Relaxed structures: Mg2ZnO3

Films of Mg2ZnO3 with (100) faces were cut to different thicknesses. Each has the bulk's composition, and bare surfaces. The in-plane lattice was held at the bulk's, and all atoms relaxed.

Mg2ZnO3 (C2/m), relaxed in PBE (VASP):
{"group": "C2/m", "cell": {"a": 13.175, "b": 3.031, "c": 6.048, "beta": 103.35}, "sites": [["Mg", "4i", 0.001, 0, 0.2502], ["Mg", "4i", 0.1668, 0.5, 0.5843], ["O", "2b", 0, 0.5, 0], ["O", "2d", 0, 0.5, 0.5], ["O", "4i", 0.1648, 0, 0.8265], ["O", "4i", 0.1668, 0, 0.3405], ["Zn", "4i", 0.1675, 0.5, 0.0847]]}

The (100) surface of Mg2ZnO3 (C2/m), 6.4 Å film, relaxed in PBE (VASP):
12
Lattice="3.0306 0 0 0 6.0481 0 0 0 17.2946" pbc="T T F"
Zn 0 1.521 6.505
O 1.515 3.057 6.495
Mg 0 4.545 6.547
O 1.515 6.033 6.495
Mg 1.515 0.025 8.647
O 0 1.521 8.647
Mg 1.515 3.016 8.647
O 0 4.545 8.647
Mg 0 4.545 10.748
Zn 0 1.521 10.79
O 1.515 3.057 10.8
O 1.515 6.033 10.8

The (100) surface of Mg2ZnO3 (C2/m), 12.8 Å film, relaxed in PBE (VASP):
24
Lattice="3.0306 0 0 0 6.0481 0 0 0 23.7044" pbc="T T F"
Zn 0 1.52 6.505
O 1.515 3.056 6.491
Mg 0 4.547 6.545
O 1.515 6.035 6.492
Mg 1.515 0.018 8.647
Mg 1.515 3.023 8.634
O 0 4.545 8.642
O 0 1.52 8.656
Zn 0 1.516 10.796
O 1.515 3.074 10.759
Mg 0 4.544 10.785
O 1.515 6.015 10.783
Mg 1.515 0.018 12.92
O 0 1.489 12.945
Zn 1.515 3.046 12.908
O 0 4.596 12.922
O 1.515 3.042 15.048
O 1.515 0.017 15.062
Mg 0 1.54 15.07
Mg 0 4.545 15.057
Mg 1.515 0.016 17.16
O 0 1.506 17.214
Zn 1.515 3.043 17.2
O 0 4.576 17.212

The (100) surface of Mg2ZnO3 (C2/m), 19.2 Å film, relaxed in PBE (VASP):
36
Lattice="3.0306 0 0 0 6.0481 0 0 0 30.1143" pbc="T T F"
Zn 0 1.52 6.504
O 1.515 3.057 6.49
Mg 0 4.548 6.545
O 1.515 6.035 6.491
Mg 1.515 0.018 8.647
Mg 1.515 3.023 8.634
O 0 4.546 8.642
O 0 1.521 8.655
Zn 0 1.517 10.795
O 1.515 3.074 10.758
Mg 0 4.544 10.784
O 1.515 6.016 10.782
Mg 1.515 0.02 12.918
O 0 1.491 12.944
Zn 1.515 3.045 12.908
O 0 4.594 12.919
Mg 0 4.552 15.045
O 1.515 0.018 15.057
Mg 0 1.532 15.07
O 1.515 3.042 15.057
Mg 1.515 0.015 17.196
O 0 1.489 17.195
Zn 1.515 3.038 17.206
O 0 4.592 17.171
O 1.515 0.068 19.332
Mg 0 1.539 19.331
Zn 0 4.566 19.319
O 1.515 3.009 19.357
Mg 1.515 0.017 21.467
O 0 1.538 21.473
Mg 1.515 3.06 21.481
O 0 4.563 21.459
O 1.515 0.048 23.623
Mg 0 1.536 23.569
O 1.515 3.027 23.624
Zn 0 4.564 23.61
